Relaxed structures: In4P2AsSb

In In4P2AsSb, every As atom was replaced by N or Bi. Each began in the structure of In4P2AsSb, and the atoms and the lattice relaxed within its symmetry.

In4P2AsSb (Cm), relaxed in r2SCAN (our DFT code):
{"group": "Cm", "cell": {"a": 14.37, "b": 4.324, "c": 7.493, "beta": 99.99}, "sites": [["As", "2a", 0.1872, 0, 0.0638], ["In", "2a", 0.2552, 0.5, 0.2392], ["In", "2a", 0.2593, 0, 0.7675], ["In", "2a", 0.4872, 0, 0.4954], ["In", "2a", 0.4992, 0.5, 0.9985], ["P", "2a", 0.436, 0.5, 0.3065], ["P", "2a", 0.4401, 0, 0.8172], ["Sb", "2a", 0.1857, 0.5, 0.5619]]}

In4P2NSb (Cm), relaxed in PBEsol (Quantum ESPRESSO):
{"group": "Cm", "cell": {"a": 13.552, "b": 4.072, "c": 7.183, "beta": 100.34}, "sites": [["In", "2a", 0.0231, 0.5, 0.5059], ["In", "2a", 0.2452, 0.5, 0.1897], ["In", "2a", 0.2598, 0, 0.8026], ["In", "2a", 0.4732, 0.5, 0.9934], ["N", "2a", 0.3097, 0.5, 0.9335], ["P", "2a", 0.0553, 0.5, 0.1698], ["P", "2a", 0.0689, 0, 0.7132], ["Sb", "2a", 0.3147, 0, 0.4419]]}

In4P2BiSb (Cm), relaxed in PBEsol (Quantum ESPRESSO):
{"group": "Cm", "cell": {"a": 14.757, "b": 4.402, "c": 7.643, "beta": 99.89}, "sites": [["Bi", "2a", 0.1841, 0, 0.0608], ["In", "2a", 0.2626, 0, 0.7491], ["In", "2a", 0.2645, 0.5, 0.2603], ["In", "2a", 0.4851, 0.5, 0.9952], ["In", "2a", 0.4907, 0, 0.4968], ["P", "2a", 0.4378, 0, 0.8106], ["P", "2a", 0.4397, 0.5, 0.3152], ["Sb", "2a", 0.1855, 0.5, 0.562]]}

In4P2BiSb (Cm), relaxed in PBE (our DFT code):
{"group": "Cm", "cell": {"a": 14.991, "b": 4.473, "c": 7.771, "beta": 99.88}, "sites": [["Bi", "2a", 0.1846, 0, 0.061], ["In", "2a", 0.2625, 0, 0.7492], ["In", "2a", 0.2645, 0.5, 0.2605], ["In", "2a", 0.4852, 0.5, 0.9952], ["In", "2a", 0.4907, 0, 0.4968], ["P", "2a", 0.4374, 0, 0.8103], ["P", "2a", 0.4393, 0.5, 0.315], ["Sb", "2a", 0.1858, 0.5, 0.5622]]}
